BeZnTe2 (Pmn21)

The starting structure is a calculated one from the Alexandria database (agm003048497).

How was it computed?
The geometry is from r2SCAN (our DFT code, 500 eV cutoff) under symmetry constraints. Single-point runs followed with the hybrid HSE06 (our DFT code). Values from PBEsol (our DFT code) follow a separate relaxation.

Computing times, on virtual CPUs of a shared AMD EPYC server
Method | k-points | One run
r2SCAN (our DFT code) | 7×3×5 | 55 s on 1 CPU
PBEsol (our DFT code) | 7×3×5 | 34 s on 1 CPU
r2SCAN+D3(BJ)-ATM (our DFT code) | 7×3×5 | 30 s on 1 CPU
HSE06 (our DFT code) | 4×2×3 | 47 s on 1 CPU
r2SCAN0 (our DFT code) | 4×2×3 | 92 s on 1 CPU
One run is the wall time to compute the 8-atom cell from scratch, at fixed geometry with those k-points, plus any analysis of its bands, orbitals and charges, which differs between methods.

Spin-orbit coupling is left out of the properties listed below, though the crystal holds Te.

Where are the atoms?
data_BeZnTe2
_symmetry_space_group_name_H-M 'Pmn21'
_symmetry_Int_Tables_number 31
_cell_length_a 4.155
_cell_length_b 8.338
_cell_length_c 5.883
_cell_angle_alpha 90
_cell_angle_beta 90
_cell_angle_gamma 90
loop_
_atom_site_label
_atom_site_fract_x
_atom_site_fract_y
_atom_site_fract_z
Be1 0 0.6169 0.998
Zn1 0 0.1342 0.0002
Te1 0 0.3887 0.7326
Te2 0 0.8625 0.7709

What is known of its stability?
At 0 K, r2SCAN finds no imaginary vibration at the zone centre.

What does the calculation predict?
Property | r2SCAN | HSE06 | PBEsol
Band gap (eV) | 2.28 | 2.67 | 1.78
Formation energy (eV/atom) | −0.501 | n/a | −0.363
Volume per atom (Å³) | 25.47 | n/a | 24.81
Mean static permittivity | 9.4 | n/a | 10.1
Bulk modulus (GPa) | n/a | n/a | 55

In r2SCAN the gap is direct; the valence edge is mainly Te p; the conduction edge is mainly Be p and Zn p. VdW-DF2 in the program VASP disagrees on the volume per atom, giving 27.91 Å³. r2SCAN0 typically makes a semiconductor's gap 0.7 eV too wide. The hybrid r2SCAN0 in our DFT code disagrees on the band gap, giving 3.54 eV.